Relaxed structures: PtSe4

In a sheet of PtSe4, one Pt atom in 4 was replaced by Pd, Sb or Ir. All runs used one cell of 20 atoms, in which the atoms and the in-plane lattice relaxed.

A sheet of PtSe4, relaxed in r2SCAN:
20
Lattice="6.9845 4.9943 0 -6.9845 4.9943 0 0 0 16.8813" pbc="T T F"
Se -0.219 3.382 6.533
Se -3.712 4.11 6.533
Se 3.273 4.11 6.533
Se -0.219 8.376 6.533
Se -1.552 1.556 7.128
Se -5.044 5.936 7.128
Se 1.94 5.936 7.128
Se -1.552 6.55 7.128
Pt 0 0 8.441
Pt -3.492 2.497 8.441
Pt 3.492 2.497 8.441
Pt 0 4.994 8.441
Se 1.552 3.438 9.753
Se -1.94 4.053 9.753
Se 5.044 4.053 9.753
Se 1.552 8.433 9.753
Se 0.219 1.612 10.348
Se -3.273 5.879 10.348
Se 3.712 5.879 10.348
Se 0.219 6.607 10.348

A sheet of PtSe4, relaxed in PBEsol:
20
Lattice="6.6805 4.9468 0 -6.6805 4.9468 0 0 0 16.8813" pbc="T T F"
Se -0.072 3.302 6.574
Se -3.413 4.118 6.574
Se 3.268 4.118 6.574
Se -0.072 8.249 6.574
Se -1.558 1.399 7.064
Se -4.898 6.021 7.064
Se 1.782 6.021 7.064
Se -1.558 6.346 7.064
Pt 0 0 8.441
Pt -3.34 2.473 8.441
Pt 3.34 2.473 8.441
Pt 0 4.947 8.441
Se 1.558 3.547 9.817
Se -1.782 3.873 9.817
Se 4.898 3.873 9.817
Se 1.558 8.494 9.817
Se 0.072 1.645 10.307
Se -3.268 5.775 10.307
Se 3.413 5.775 10.307
Se 0.072 6.592 10.307

Pd substituting for Pt in a sheet of PtSe4, 1 in 4, relaxed in r2SCAN:
20
Lattice="7.0018 4.9927 0 -7.0222 5.0208 0 0 0 16.8813" pbc="T T F"
Se -0.249 3.407 6.525
Se -3.749 4.127 6.524
Se 3.277 4.113 6.544
Se -0.24 8.393 6.537
Se -1.561 1.59 7.136
Se -5.049 5.95 7.123
Se 1.943 5.94 7.138
Se -1.557 6.585 7.139
Pd 0 0 8.441
Pt -3.511 2.51 8.441
Pt 3.501 2.496 8.441
Pt -0.01 5.007 8.441
Se 1.537 3.428 9.742
Se -1.963 4.074 9.743
Se 1.54 8.424 9.745
Se 5.028 4.064 9.758
Se 0.22 1.62 10.344
Se -3.297 5.901 10.337
Se 3.729 5.886 10.357
Se 0.229 6.606 10.356

Pd substituting for Pt in a sheet of PtSe4, 1 in 4, relaxed in PBEsol:
20
Lattice="6.7163 4.9348 0 -6.7292 4.953 0 0 0 16.8813" pbc="T T F"
Se -0.115 3.321 6.555
Se -3.475 4.119 6.557
Se 3.272 4.11 6.571
Se -0.102 8.25 6.576
Se -1.556 1.448 7.075
Se -4.9 5.992 7.063
Se 1.809 5.991 7.077
Se -1.55 6.389 7.083
Pd 0 0 8.441
Pt -3.365 2.477 8.441
Pt 3.358 2.467 8.441
Pt -0.006 4.944 8.441
Se 1.537 3.499 9.799
Se -1.822 3.897 9.805
Se 4.888 3.896 9.818
Se 1.543 8.44 9.806
Se 0.089 1.638 10.305
Se -3.285 5.778 10.31
Se 3.462 5.769 10.325
Se 0.103 6.566 10.326

Sb substituting for Pt in a sheet of PtSe4, 1 in 4, relaxed in r2SCAN:
20
Lattice="7.123 5.0576 0 -7.1296 5.0663 0 0 0 16.8813" pbc="T T F"
Se -0.265 8.331 6.371
Se -0.175 3.439 6.54
Se -3.852 4.16 6.528
Se 3.33 4.183 6.563
Se -1.712 1.724 6.979
Se -5.008 6.143 6.967
Se -1.599 6.588 7.121
Se 1.994 5.99 7.155
Sb 0 0 8.441
Pt -3.565 2.533 8.441
Pt 3.562 2.529 8.441
Pt -0.003 5.062 8.441
Se -2 4.134 9.726
Se 1.593 3.536 9.76
Se 5.002 3.981 9.914
Se 1.706 8.399 9.902
Se -3.337 5.941 10.318
Se 0.169 6.685 10.342
Se 3.845 5.964 10.353
Se 0.258 1.792 10.511

Sb substituting for Pt in a sheet of PtSe4, 1 in 4, relaxed in PBEsol:
20
Lattice="6.8398 5.01 0 -6.8469 5.0199 0 0 0 16.8813" pbc="T T F"
Se -0.102 8.192 6.443
Se -0.021 3.35 6.589
Se -3.609 4.175 6.571
Se 3.348 4.197 6.613
Se -1.685 1.63 6.906
Se -4.888 6.215 6.903
Se 1.872 6.029 7.104
Se -1.595 6.411 7.07
Sb 0 0 8.441
Pt -3.423 2.51 8.441
Pt 3.42 2.505 8.441
Pt -0.004 5.015 8.441
Se 1.588 3.619 9.811
Se -1.879 4.001 9.777
Se 4.881 3.815 9.979
Se 1.678 8.4 9.975
Se -3.355 5.833 10.268
Se 3.602 5.855 10.31
Se 0.013 6.68 10.292
Se 0.095 1.838 10.438

Ir substituting for Pt in a sheet of PtSe4, 1 in 4, relaxed in r2SCAN:
20
Lattice="6.9 5.0146 0 -6.8796 4.9859 0 0 0 16.8813" pbc="T T F"
Se -0.193 3.392 6.533
Se -3.633 4.093 6.536
Se 3.249 4.11 6.536
Se -0.187 8.407 6.559
Se -1.505 1.521 7.143
Se -4.987 5.927 7.136
Se 1.927 5.961 7.128
Se -1.523 6.547 7.112
Ir 0 0 8.441
Pt -3.44 2.493 8.441
Pt 3.45 2.507 8.441
Pt 0.01 5 8.441
Se 5.008 4.073 9.745
Se 1.525 8.48 9.738
Se 1.543 3.453 9.77
Se -1.906 4.039 9.754
Se 0.207 1.593 10.322
Se -3.229 5.89 10.345
Se 3.653 5.908 10.346
Se 0.214 6.608 10.349

Ir substituting for Pt in a sheet of PtSe4, 1 in 4, relaxed in PBEsol:
20
Lattice="6.6536 4.9472 0 -6.6393 4.9264 0 0 0 16.8813" pbc="T T F"
Se -0.068 3.308 6.56
Se -3.399 4.075 6.558
Se 3.246 4.091 6.561
Se -0.065 8.253 6.596
Se -1.528 1.376 7.085
Se -4.874 5.977 7.087
Se 1.78 6.025 7.071
Se -1.542 6.339 7.067
Ir 0 0 8.441
Pt -3.32 2.463 8.441
Pt 3.327 2.474 8.441
Pt 0.007 4.937 8.441
Se 1.556 3.535 9.814
Se -1.765 3.849 9.81
Se 4.889 3.897 9.795
Se 1.542 8.497 9.796
Se 0.079 1.62 10.285
Se -3.232 5.782 10.32
Se 3.413 5.799 10.323
Se 0.082 6.565 10.321
